Relaxed structures: TiIrGa5

In TiIrGa5, one Ga atom in 20 (11-fold site) was replaced by Li, Sn or Hg. All runs used one cell of 28 atoms, in which the atoms and the lattice relaxed.

TiIrGa5 (P4/mmm), relaxed in PBEsol:
{"group": "P4/mmm", "cell": {"a": 4.163, "c": 6.46}, "sites": [["Ga", "1c", 0.5, 0.5, 0], ["Ga", "4i", 0, 0.5, 0.284], ["Ir", "1b", 0, 0, 0.5], ["Ti", "1a", 0, 0, 0]]}

Li substituting for Ga (11-fold site) in TiIrGa5 (P4/mmm), 1 in 20, relaxed in r2SCAN (doubtful: the cells may differ in a second way, such as a distortion that only some of them made, so their differences needn't come from the stated change):
28
Lattice="0 8.6785 0 -8.3633 0 0 4.1817 4.3393 6.2837" pbc="T T T"
Ga -6.376 2.17 0.015
Ga -1.988 2.17 0.015
Ga -6.273 6.509 0.02
Ga -2.09 6.509 0.02
Ga -4.182 2.17 1.625
Li 0 2.17 1.74
Ga -6.37 4.197 1.771
Ga -1.993 4.197 1.771
Ga -6.37 8.821 1.771
Ga -1.993 8.821 1.771
Ga -4.182 6.509 1.904
Ga 0 6.509 1.958
Ir -4.182 4.309 3.035
Ir -4.182 8.708 3.035
Ir 0 4.419 3.281
Ir 0 8.599 3.281
Ga -4.182 10.848 4.318
Ga 0 10.848 4.278
Ga -2.145 4.379 4.514
Ga 2.145 4.379 4.514
Ga -4.182 6.509 4.54
Ga -2.145 8.639 4.514
Ga 2.145 8.639 4.514
Ga 0 6.509 4.721
Ti -4.182 9.075 6.267
Ti 0 9.094 6.257
Ti -4.182 12.621 6.267
Ti 0 12.603 6.257

Li substituting for Ga (11-fold site) in TiIrGa5 (P4/mmm), 1 in 20, relaxed in PBEsol:
28
Lattice="0 8.6289 0 -8.3246 0 0 4.1623 4.3145 6.2697" pbc="T T T"
Ga -6.358 2.157 0.018
Ga -1.967 2.157 0.018
Ga -6.244 6.472 0.018
Ga -2.08 6.472 0.018
Ga -4.162 2.157 1.617
Li 0 2.157 1.744
Ga -6.336 4.179 1.762
Ga -1.988 4.179 1.762
Ga -6.336 8.764 1.762
Ga -1.988 8.764 1.762
Ga -4.162 6.472 1.882
Ga 0 6.472 1.934
Ir -4.162 4.286 3.033
Ir -4.162 8.658 3.033
Ir 0 4.398 3.269
Ir 0 8.545 3.269
Ga -4.162 10.786 4.323
Ga 0 10.786 4.279
Ga -2.133 4.35 4.513
Ga 2.133 4.35 4.513
Ga -4.162 6.472 4.517
Ga -2.133 8.593 4.513
Ga 2.133 8.593 4.513
Ga 0 6.472 4.712
Ti 0 9.019 6.244
Ti 0 12.553 6.244
Ti -4.162 9.002 6.253
Ti -4.162 12.571 6.253

Li substituting for Ga (11-fold site) in TiIrGa5 (P4/mmm), 1 in 20, relaxed in HSE06 (doubtful: the cells may differ in a second way, such as a distortion that only some of them made, so their differences needn't come from the stated change):
28
Lattice="0 8.7362 0 -8.3873 0 0 4.1937 4.3681 6.2621" pbc="T T T"
Ga -6.464 2.184 0.02
Ga -1.923 2.184 0.02
Ga -6.299 6.552 0.02
Ga -2.088 6.552 0.02
Ga -4.194 2.184 1.559
Li 0 2.184 1.764
Ga -6.42 4.219 1.776
Ga -1.967 4.219 1.776
Ga -6.42 8.885 1.776
Ga -1.967 8.885 1.776
Ga -4.194 6.552 1.888
Ga 0 6.552 2.003
Ir -4.194 4.322 2.963
Ir -4.194 8.782 2.963
Ir 0 4.457 3.332
Ir 0 8.647 3.332
Ga -4.194 10.92 4.259
Ga 0 10.92 4.26
Ga -2.184 4.415 4.494
Ga 2.184 4.415 4.494
Ga -4.194 6.552 4.471
Ga -2.184 8.689 4.494
Ga 2.184 8.689 4.494
Ga 0 6.552 4.761
Ti -4.194 9.166 6.249
Ti 0 9.183 6.229
Ti -4.194 12.674 6.249
Ti 0 12.657 6.229

Sn substituting for Ga (11-fold site) in TiIrGa5 (P4/mmm), 1 in 20, relaxed in r2SCAN (doubtful: the cells may differ in a second way, such as a distortion that only some of them made, so their differences needn't come from the stated change):
28
Lattice="0 8.8218 0 -8.4554 0 0 4.2277 4.4109 6.281" pbc="T T T"
Ti -4.228 4.864 0.011
Ti -4.228 8.369 0.011
Sn 0 2.205 1.366
Ga -6.231 4.412 1.791
Ga -2.224 4.412 1.791
Ga -6.231 8.82 1.791
Ga -2.224 8.82 1.791
Ga -4.228 2.205 1.883
Ga 0 6.616 1.864
Ga -4.228 6.616 2.014
Ir 0 4.357 2.974
Ir 0 8.875 2.974
Ir -4.228 4.5 3.353
Ir -4.228 8.733 3.353
Ga 0 11.027 4.287
Ga 0 6.616 4.374
Ga -4.228 11.027 4.381
Ga -2.013 4.484 4.536
Ga 2.013 4.484 4.536
Ga -2.013 8.749 4.536
Ga 2.013 8.749 4.536
Ga -4.228 6.616 4.739
Ga -1.672 6.616 6.275
Ga 1.672 6.616 6.275
Ti -4.228 9.279 6.259
Ga -2.108 11.027 6.267
Ga 2.108 11.027 6.267
Ti -4.228 12.776 6.259

Sn substituting for Ga (11-fold site) in TiIrGa5 (P4/mmm), 1 in 20, relaxed in PBEsol:
28
Lattice="0 8.7474 0 -8.4086 0 0 4.2043 4.3737 6.2823" pbc="T T T"
Ti -4.204 4.789 0.011
Ti -4.204 8.332 0.011
Sn 0 2.187 1.399
Ga -6.214 4.382 1.781
Ga -2.195 4.382 1.781
Ga -6.214 8.739 1.781
Ga -2.195 8.739 1.781
Ga -4.204 2.187 1.875
Ga 0 6.561 1.854
Ga -4.204 6.561 1.982
Ir 0 4.331 3.008
Ir 0 8.79 3.008
Ir -4.204 4.45 3.32
Ir -4.204 8.671 3.32
Ga 0 10.934 4.32
Ga 0 6.561 4.387
Ga -4.204 10.934 4.396
Ga -2.02 4.439 4.544
Ga 2.02 4.439 4.544
Ga -2.02 8.682 4.544
Ga 2.02 8.682 4.544
Ga -4.204 6.561 4.721
Ga -1.704 6.561 6.274
Ga 1.704 6.561 6.274
Ti -4.204 9.17 6.262
Ga -2.093 10.934 6.268
Ga 2.093 10.934 6.268
Ti -4.204 12.698 6.262

Sn substituting for Ga (11-fold site) in TiIrGa5 (P4/mmm), 1 in 20, relaxed in HSE06 (doubtful: the cells may differ in a second way, such as a distortion that only some of them made, so their differences needn't come from the stated change):
28
Lattice="0 8.8562 0 -8.4717 0 0 4.2359 4.4281 6.2731" pbc="T T T"
Ti -4.236 4.917 0.01
Ti -4.236 8.367 0.01
Sn 0 2.214 1.339
Ga -6.223 4.414 1.794
Ga -2.248 4.414 1.794
Ga 0 6.642 1.85
Ga -6.223 8.87 1.794
Ga -2.248 8.87 1.794
Ga -4.236 2.214 1.918
Ga -4.236 6.642 2.043
Ir 0 4.363 2.929
Ir 0 8.921 2.929
Ir -4.236 4.525 3.386
Ir -4.236 8.759 3.386
Ga 0 11.07 4.249
Ga 0 6.642 4.337
Ga -4.236 11.07 4.391
Ga -1.996 4.507 4.523
Ga 1.996 4.507 4.523
Ga -1.996 8.777 4.523
Ga 1.996 8.777 4.523
Ga -4.236 6.642 4.759
Ga -1.617 6.642 6.272
Ga 1.617 6.642 6.272
Ti -4.236 9.318 6.252
Ga -2.124 11.07 6.261
Ga 2.125 11.07 6.261
Ti -4.236 12.822 6.252

Hg substituting for Ga (11-fold site) in TiIrGa5 (P4/mmm), 1 in 20, relaxed in r2SCAN (doubtful: the cells may differ in a second way, such as a distortion that only some of them made, so their differences needn't come from the stated change):
28
Lattice="0 8.7173 0 -8.345 0 0 4.1725 4.3586 6.3666" pbc="T T T"
Ti -4.173 4.756 0.003
Ti 0 4.759 0.002
Ti -4.173 8.32 0.003
Ti 0 8.316 0.002
Hg 0 2.179 1.492
Ga -4.173 2.179 1.791
Ga -6.26 4.334 1.811
Ga -2.085 4.334 1.811
Ga -6.26 8.742 1.811
Ga -2.085 8.742 1.811
Ga 0 6.538 1.929
Ga -4.173 6.538 1.965
Ir -4.173 4.376 3.219
Ir 0 4.414 3.228
Ir -4.173 8.7 3.219
Ir 0 8.662 3.228
Ga -4.173 10.897 4.422
Ga 0 10.897 4.353
Ga -2.082 4.403 4.603
Ga 2.082 4.403 4.603
Ga 0 6.538 4.572
Ga -2.082 8.672 4.603
Ga 2.082 8.672 4.603
Ga -4.173 6.538 4.657
Ga -1.93 6.538 6.337
Ga 1.93 6.538 6.337
Ga -2.078 10.897 6.359
Ga 2.078 10.897 6.359

Hg substituting for Ga (11-fold site) in TiIrGa5 (P4/mmm), 1 in 20, relaxed in PBEsol:
28
Lattice="0 8.6627 0 -8.3161 0 0 4.158 4.3313 6.348" pbc="T T T"
Ti -4.158 4.693 0.003
Ti 0 4.706 0.002
Ti -4.158 8.301 0.003
Ti 0 8.288 0.002
Hg 0 2.166 1.523
Ga -4.158 2.166 1.771
Ga -6.249 4.308 1.798
Ga -2.067 4.308 1.798
Ga -6.249 8.686 1.798
Ga -2.067 8.686 1.798
Ga -4.158 6.497 1.934
Ga 0 6.497 1.917
Ir -4.158 4.341 3.189
Ir 0 4.389 3.234
Ir 0 8.605 3.234
Ir -4.158 8.653 3.189
Ga -4.158 10.828 4.419
Ga 0 10.828 4.369
Ga -2.085 4.369 4.593
Ga 2.085 4.369 4.593
Ga -4.158 6.497 4.626
Ga 0 6.497 4.58
Ga -2.085 8.625 4.593
Ga 2.085 8.625 4.593
Ga -1.954 6.497 6.316
Ga 1.954 6.497 6.316
Ga -2.07 10.828 6.342
Ga 2.07 10.828 6.342

Hg substituting for Ga (11-fold site) in TiIrGa5 (P4/mmm), 1 in 20, relaxed in HSE06 (doubtful: the cells may differ in a second way, such as a distortion that only some of them made, so their differences needn't come from the stated change):
28
Lattice="0 8.8634 0 -8.348 0 0 4.174 4.4317 6.3197" pbc="T T T"
Ga -5.873 2.216 0
Ga -2.475 2.216 0
Ti 0 4.874 0.001
Ti -4.174 4.951 0.004
Ti -4.174 8.344 0.004
Ti 0 8.421 0.001
Hg 0 2.216 1.31
Ga -6.176 4.385 1.8
Ga -2.172 4.385 1.8
Ga -6.176 8.91 1.8
Ga -2.172 8.91 1.8
Ga -4.174 2.216 1.904
Ga 0 6.648 1.874
Ga -4.174 6.648 2.061
Ir 0 4.447 3.049
Ir 0 8.848 3.049
Ir -4.174 4.504 3.357
Ir -4.174 8.792 3.357
Ga 0 11.079 4.183
Ga 0 6.648 4.399
Ga -4.174 11.079 4.417
Ga -1.994 4.506 4.574
Ga 1.994 4.506 4.574
Ga -1.994 8.789 4.574
Ga 1.994 8.789 4.574
Ga -4.174 6.648 4.761
Ga -2.088 11.079 6.303
Ga 2.088 11.079 6.303
